Relaxed structures: K2PbSn2Se4

In K2PbSn2Se4, a fraction x of the Sn atoms was replaced by Ge. Every composition used one cell of 9 atoms with 2 of these sites, and the atoms and the lattice relaxed.

K2PbSn2Se4 (C2/m), relaxed in PBEsol (VASP):
{"group": "C2/m", "cell": {"a": 17.512, "b": 4.151, "c": 8.511, "beta": 118.44}, "sites": [["K", "4i", 0.1134, 0, 0.5374], ["Pb", "2a", 0, 0, 0], ["Se", "4i", 0.0408, 0.5, 0.7799], ["Se", "4i", 0.1932, 0, 0.2654], ["Sn", "4i", 0.1992, 0.5, 0.0554]]}

K2PbSn2Se4 (C2/m), relaxed in mBEEF (VASP):
{"group": "C2/m", "cell": {"a": 17.811, "b": 4.214, "c": 8.639, "beta": 118.15}, "sites": [["K", "4i", 0.1139, 0, 0.5369], ["Pb", "2a", 0, 0, 0], ["Se", "4i", 0.0424, 0.5, 0.7841], ["Se", "4i", 0.191, 0, 0.2579], ["Sn", "4i", 0.1978, 0.5, 0.0549]]}

K2PbSnGeSe4 (Cm), relaxed in PBEsol (VASP):
{"group": "Cm", "cell": {"a": 17.157, "b": 4.047, "c": 8.471, "beta": 118.28}, "sites": [["Ge", "2a", 0.1986, 0.5, 0.0575], ["K", "2a", 0.1157, 0, 0.5323], ["K", "2a", 0.3835, 0.5, 0.4577], ["Pb", "2a", 0.4999, 0.5, 0.9986], ["Se", "2a", 0.051, 0.5, 0.791], ["Se", "2a", 0.1956, 0, 0.253], ["Se", "2a", 0.3035, 0.5, 0.7348], ["Se", "2a", 0.4577, 0, 0.2232], ["Sn", "2a", 0.2945, 0, 0.9519]]}

K2PbSnGeSe4 (Cm), relaxed in mBEEF (VASP):
{"group": "Cm", "cell": {"a": 17.398, "b": 4.115, "c": 8.637, "beta": 118.33}, "sites": [["Ge", "2a", 0.2992, 0, 0.938], ["K", "2a", 0.1181, 0, 0.5413], ["K", "2a", 0.3859, 0.5, 0.4727], ["Pb", "2a", 0, 0, 0.0035], ["Se", "2a", 0.0439, 0.5, 0.7828], ["Se", "2a", 0.1969, 0, 0.2597], ["Se", "2a", 0.3056, 0.5, 0.753], ["Se", "2a", 0.4458, 0, 0.2006], ["Sn", "2a", 0.2047, 0.5, 0.0485]]}

K2PbGe2Se4 (C2/m), relaxed in PBEsol (VASP):
{"group": "C2/m", "cell": {"a": 16.869, "b": 3.943, "c": 8.413, "beta": 118.21}, "sites": [["Ge", "4i", 0.2049, 0.5, 0.0496], ["K", "4i", 0.1172, 0, 0.535], ["Pb", "2a", 0, 0, 0], ["Se", "4i", 0.0525, 0.5, 0.7873], ["Se", "4i", 0.1985, 0, 0.2524]]}

K2PbGe2Se4 (C2/m), relaxed in r2SCAN (VASP):
{"group": "C2/m", "cell": {"a": 17.116, "b": 3.987, "c": 8.498, "beta": 118.59}, "sites": [["Ge", "4i", 0.2038, 0.5, 0.0506], ["K", "4i", 0.1173, 0, 0.5354], ["Pb", "2a", 0, 0, 0], ["Se", "4i", 0.053, 0.5, 0.7894], ["Se", "4i", 0.198, 0, 0.251]]}
